Crystal record: YAgIn (P-62m)

YAgIn was derived from GdCuIn (P-62m) by replacing Cu by Ag, then replacing Gd by Y.

VASP relaxed the cell in PBEsol, with PBE PAW potentials (Y_sv, Ag, In_d), a 500 eV cutoff, Gaussian smearing of 0.1 eV. A copy was also relaxed with the machine-learned potential PET-OMat-S.

Computing times, on virtual CPUs of a shared Intel Xeon server
Method | k-points | One run
PBEsol (VASP) | 5×5×8 | 50 s on 6 CPUs
MGGAC (VASP) | 5×5×8 | 4.3 min on 2 CPUs
PET-OMat-S | n/a | under 1 s on 1 CPU
One run is the wall time to compute the 9-atom cell from scratch, at fixed geometry with those k-points, plus any analysis of its bands, orbitals and charges, which differs between methods.

The density of states is a broadened average over interpolated bands, and can be 20% or more from the value at the Fermi level itself.

data_YAgIn
_symmetry_space_group_name_H-M 'P-62m'
_symmetry_Int_Tables_number 189
_cell_length_a 7.646
_cell_length_b 7.646
_cell_length_c 3.99
_cell_angle_alpha 90
_cell_angle_beta 90
_cell_angle_gamma 120
loop_
_atom_site_label
_atom_site_fract_x
_atom_site_fract_y
_atom_site_fract_z
Ag1 0 0 0
Ag2 0.3333 0.6667 0.5
In1 0 0.2595 0.5
Y1 0 0.5932 0

At 0 K, PET-OMat-S finds no imaginary vibration in a supercell of 18 atoms.

Property | Method and value
Formation energy (eV/atom) | PBEsol gives −0.500, PET-OMat-S gives −0.455
Volume per atom (Å³) | PBEsol gives 22.44, PET-OMat-S gives 23.61
Bulk modulus (GPa) | PET-OMat-S gives 68
Density of states within 0.4 eV of E_F (states/eV per atom) | PBEsol gives 0.50

It has no band gap in PBEsol.